Relaxed structures: NbPtSe2Te2

In NbPtSe2Te2, every Pt atom was replaced by Sn, Hf or Re. Each began in the structure of NbPtSe2Te2, and the atoms and the lattice relaxed within its symmetry.

NbSnSe2Te2 (P2/m), relaxed in rev-vdW-DF2 (VASP):
{"group": "P2/m", "cell": {"a": 6.268, "b": 3.649, "c": 7.248, "beta": 92.15}, "sites": [["Nb", "1f", 0, 0.5, 0.5], ["Se", "2m", 0.2346, 0, 0.3476], ["Sn", "1a", 0, 0, 0], ["Te", "2n", 0.2972, 0.5, 0.7982]]}

NbSnSe2Te2 (P2/m), held on the lattice of NbPtSe2Te2, relaxed in rev-vdW-DF2 (VASP):
{"group": "P2/m", "cell": {"a": 6.07, "b": 3.713, "c": 6.717, "beta": 93.59}, "sites": [["Nb", "1f", 0, 0.5, 0.5], ["Se", "2m", 0.2476, 0, 0.6684], ["Sn", "1a", 0, 0, 0], ["Te", "2n", 0.3041, 0.5, 0.2092]]}
